Relaxed structures: Y2Pd4GaGe3

In Y2Pd4GaGe3, one Ge atom in 9 (4-fold site) was replaced by As or Bi. All runs used one cell of 30 atoms, in which the atoms and the lattice relaxed.

Y2Pd4GaGe3 (C222), relaxed in r2SCAN:
{"group": "C222", "cell": {"a": 5.949, "b": 5.955, "c": 10.289}, "sites": [["Ga", "2c", 0, 0.5, 0.5], ["Ge", "2d", 0, 0, 0.5], ["Ge", "4k", 0.25, 0.25, 0.1331], ["Pd", "2a", 0, 0, 0], ["Pd", "2b", 0, 0.5, 0], ["Pd", "4k", 0.25, 0.25, 0.368], ["Y", "4k", 0.25, 0.25, 0.7503]]}

Y2Pd4GaGe3 (C222), relaxed in PBEsol:
{"group": "C222", "cell": {"a": 5.9, "b": 5.901, "c": 10.258}, "sites": [["Ga", "2c", 0, 0.5, 0.5], ["Ge", "2d", 0, 0, 0.5], ["Ge", "4k", 0.25, 0.25, 0.8664], ["Pd", "2a", 0, 0, 0], ["Pd", "2b", 0, 0.5, 0], ["Pd", "4k", 0.25, 0.25, 0.6326], ["Y", "4k", 0.25, 0.25, 0.2496]]}

Y2Pd4GaGe3 (C222), relaxed in HSE06:
{"group": "C222", "cell": {"a": 5.962, "b": 5.975, "c": 10.234}, "sites": [["Ga", "2c", 0, 0.5, 0.5], ["Ge", "2d", 0, 0, 0.5], ["Ge", "4k", 0.25, 0.25, 0.1314], ["Pd", "2a", 0, 0, 0], ["Pd", "2b", 0, 0.5, 0], ["Pd", "4k", 0.25, 0.25, 0.3679], ["Y", "4k", 0.25, 0.25, 0.7508]]}

Y2Pd4GaGe3 (C222), relaxed in HSEsol:
{"group": "C222", "cell": {"a": 5.906, "b": 5.918, "c": 10.146}, "sites": [["Ga", "2c", 0, 0.5, 0.5], ["Ge", "2d", 0, 0, 0.5], ["Ge", "4k", 0.25, 0.25, 0.1317], ["Pd", "2a", 0, 0, 0], ["Pd", "2b", 0, 0.5, 0], ["Pd", "4k", 0.25, 0.25, 0.3681], ["Y", "4k", 0.25, 0.25, 0.7502]]}

As substituting for Ge (4-fold site) in Y2Pd4GaGe3 (C222), 1 in 9, relaxed in r2SCAN:
{"group": "C222", "cell": {"a": 5.955, "b": 17.906, "c": 10.279}, "sites": [["As", "2d", 0, 0, 0.5], ["Ga", "2c", 0, 0.5, 0.5], ["Ga", "4h", 0, 0.1695, 0.5], ["Ge", "4h", 0, 0.332, 0.5], ["Ge", "4k", 0.25, 0.25, 0.1301], ["Ge", "8l", 0.2499, 0.0828, 0.8661], ["Pd", "2a", 0, 0, 0], ["Pd", "2b", 0, 0.5, 0], ["Pd", "4g", 0, 0.1659, 0], ["Pd", "4g", 0, 0.3342, 0], ["Pd", "4k", 0.25, 0.25, 0.3646], ["Pd", "8l", 0.2495, 0.4155, 0.6305], ["Y", "4k", 0.25, 0.25, 0.7535], ["Y", "8l", 0.2494, 0.4166, 0.2494]]}

As substituting for Ge (4-fold site) in Y2Pd4GaGe3 (C222), 1 in 9, relaxed in PBEsol:
{"group": "C222", "cell": {"a": 5.891, "b": 17.74, "c": 10.272}, "sites": [["As", "2d", 0, 0, 0.5], ["Ga", "2c", 0, 0.5, 0.5], ["Ga", "4h", 0, 0.1688, 0.5], ["Ge", "4h", 0, 0.3325, 0.5], ["Ge", "4k", 0.25, 0.25, 0.1318], ["Ge", "8l", 0.2499, 0.417, 0.8658], ["Pd", "2a", 0, 0, 0], ["Pd", "2b", 0, 0.5, 0], ["Pd", "4g", 0, 0.1661, 0], ["Pd", "4g", 0, 0.3338, 0], ["Pd", "4k", 0.25, 0.25, 0.3649], ["Pd", "8l", 0.2499, 0.4159, 0.6319], ["Y", "4k", 0.25, 0.25, 0.7529], ["Y", "8l", 0.2493, 0.4166, 0.2485]]}

As substituting for Ge (4-fold site) in Y2Pd4GaGe3 (C222), 1 in 9, relaxed in HSE06:
{"group": "C222", "cell": {"a": 5.98, "b": 17.951, "c": 10.207}, "sites": [["As", "2d", 0, 0, 0.5], ["Ga", "2c", 0, 0.5, 0.5], ["Ga", "4h", 0, 0.1696, 0.5], ["Ge", "4h", 0, 0.3321, 0.5], ["Ge", "4k", 0.25, 0.25, 0.1281], ["Ge", "8l", 0.2499, 0.0828, 0.8679], ["Pd", "2a", 0, 0, 0], ["Pd", "2b", 0, 0.5, 0], ["Pd", "4g", 0, 0.1658, 0], ["Pd", "4g", 0, 0.3342, 0], ["Pd", "4k", 0.25, 0.25, 0.3645], ["Pd", "8l", 0.25, 0.0843, 0.6301], ["Y", "4k", 0.25, 0.25, 0.7537], ["Y", "8l", 0.2498, 0.4167, 0.2493]]}

Bi substituting for Ge (4-fold site) in Y2Pd4GaGe3 (C222), 1 in 9, relaxed in r2SCAN:
{"group": "C222", "cell": {"a": 5.976, "b": 17.943, "c": 10.459}, "sites": [["Bi", "2d", 0, 0, 0.5], ["Ga", "2c", 0, 0.5, 0.5], ["Ga", "4h", 0, 0.1696, 0.5], ["Ge", "4h", 0, 0.3296, 0.5], ["Ge", "4k", 0.25, 0.25, 0.1317], ["Ge", "8l", 0.2484, 0.0832, 0.8708], ["Pd", "2a", 0, 0, 0], ["Pd", "2b", 0, 0.5, 0], ["Pd", "4g", 0, 0.1678, 0], ["Pd", "4g", 0, 0.3334, 0], ["Pd", "4k", 0.25, 0.25, 0.3632], ["Pd", "8l", 0.2299, 0.4101, 0.6406], ["Y", "4k", 0.25, 0.25, 0.7555], ["Y", "8l", 0.2487, 0.415, 0.2388]]}

Bi substituting for Ge (4-fold site) in Y2Pd4GaGe3 (C222), 1 in 9, relaxed in PBEsol:
{"group": "C222", "cell": {"a": 5.79, "b": 17.402, "c": 10.856}, "sites": [["Bi", "2d", 0, 0, 0.5], ["Ga", "2c", 0, 0.5, 0.5], ["Ga", "4h", 0, 0.1711, 0.5], ["Ge", "4h", 0, 0.3308, 0.5], ["Ge", "4k", 0.25, 0.25, 0.1341], ["Ge", "8l", 0.2493, 0.0829, 0.8675], ["Pd", "2a", 0, 0, 0], ["Pd", "2b", 0, 0.5, 0], ["Pd", "4g", 0, 0.1671, 0], ["Pd", "4g", 0, 0.3333, 0], ["Pd", "4k", 0.25, 0.25, 0.3564], ["Pd", "8l", 0.2313, 0.41, 0.6466], ["Y", "4k", 0.25, 0.25, 0.7587], ["Y", "8l", 0.2488, 0.0841, 0.2376]]}

Bi substituting for Ge (4-fold site) in Y2Pd4GaGe3 (C222), 1 in 9, relaxed in HSE06:
{"group": "C222", "cell": {"a": 5.998, "b": 17.985, "c": 10.394}, "sites": [["Bi", "2d", 0, 0, 0.5], ["Ga", "2c", 0, 0.5, 0.5], ["Ga", "4h", 0, 0.1696, 0.5], ["Ge", "4h", 0, 0.33, 0.5], ["Ge", "4k", 0.25, 0.25, 0.1297], ["Ge", "8l", 0.2482, 0.0832, 0.8729], ["Pd", "2a", 0, 0, 0], ["Pd", "2b", 0, 0.5, 0], ["Pd", "4g", 0, 0.1678, 0], ["Pd", "4g", 0, 0.3334, 0], ["Pd", "4k", 0.25, 0.25, 0.3631], ["Pd", "8l", 0.2305, 0.4105, 0.6408], ["Y", "4k", 0.25, 0.25, 0.7556], ["Y", "8l", 0.2492, 0.4149, 0.2392]]}

Bi substituting for Ge (4-fold site) in Y2Pd4GaGe3 (C222), 1 in 9, relaxed in HSEsol:
{"group": "C222", "cell": {"a": 5.94, "b": 17.822, "c": 10.296}, "sites": [["Bi", "2d", 0, 0, 0.5], ["Ga", "2c", 0, 0.5, 0.5], ["Ga", "4h", 0, 0.1695, 0.5], ["Ge", "4h", 0, 0.3301, 0.5], ["Ge", "4k", 0.25, 0.25, 0.1302], ["Ge", "8l", 0.2483, 0.0832, 0.8725], ["Pd", "2a", 0, 0, 0], ["Pd", "2b", 0, 0.5, 0], ["Pd", "4g", 0, 0.1679, 0], ["Pd", "4g", 0, 0.3334, 0], ["Pd", "4k", 0.25, 0.25, 0.3636], ["Pd", "8l", 0.2311, 0.4107, 0.6402], ["Y", "4k", 0.25, 0.25, 0.7549], ["Y", "8l", 0.2493, 0.415, 0.2399]]}
